Relaxed structures: TiTaRu2

Films of TiTaRu2 with (100) faces were cut to different thicknesses. Each has the bulk's composition, and bare surfaces. Indices refer to the conventional cell of the ordered crystal (Pmma). On the cubic axes of the simpler crystal in which Ti and Ta aren't told apart, (100) is of the type {110}. The in-plane lattice was held at the bulk's, and all atoms relaxed.

TiTaRu2 (Pmma), relaxed in PBE (VASP):
{"group": "Pmma", "cell": {"a": 4.438, "b": 3.087, "c": 8.931}, "sites": [["Ru", "2f", 0.25, 0.5, 0.1397], ["Ru", "2f", 0.25, 0.5, 0.6211], ["Ta", "2e", 0.25, 0, 0.8758], ["Ti", "2e", 0.25, 0, 0.3799]]}

The (100) surface of TiTaRu2 (Pmma), 4.4 Å film, relaxed in PBE (VASP):
8
Lattice="3.087 0 0 0 8.9309 0 0 0 15.2192" pbc="T T F"
Ti 0 5.558 6.528
Ta 0 1.145 6.554
Ru 1.543 7.819 6.62
Ru 1.543 3.343 6.678
Ru 1.543 5.588 8.541
Ru 1.543 1.112 8.599
Ti 0 3.373 8.691
Ta 0 7.786 8.665

The (100) surface of TiTaRu2 (Pmma), 6.7 Å film, relaxed in PBE (VASP):
12
Lattice="3.087 0 0 0 8.9309 0 0 0 17.4383" pbc="T T F"
Ta 0 1.141 6.47
Ti 0 5.532 6.499
Ru 1.543 7.824 6.627
Ru 1.543 3.32 6.66
Ru 1.543 1.125 8.719
Ti 0 3.356 8.719
Ru 1.543 5.547 8.719
Ta 0 7.778 8.719
Ru 1.543 3.32 10.778
Ru 1.543 7.824 10.812
Ti 0 5.532 10.939
Ta 0 1.141 10.968

The (100) surface of TiTaRu2 (Pmma), 8.9 Å film, relaxed in PBE (VASP):
16
Lattice="3.087 0 0 0 8.9309 0 0 0 19.6575" pbc="T T F"
Ta 0 1.171 6.453
Ti 0 5.532 6.475
Ru 1.543 7.83 6.622
Ru 1.543 3.344 6.701
Ru 1.543 1.128 8.707
Ti 0 3.373 8.715
Ru 1.543 5.57 8.71
Ta 0 7.789 8.657
Ru 1.543 3.361 10.948
Ti 0 5.558 10.943
Ta 0 1.142 11
Ru 1.543 7.803 10.95
Ru 1.543 1.101 13.036
Ru 1.543 5.587 12.956
Ti 0 3.399 13.183
Ta 0 7.76 13.204
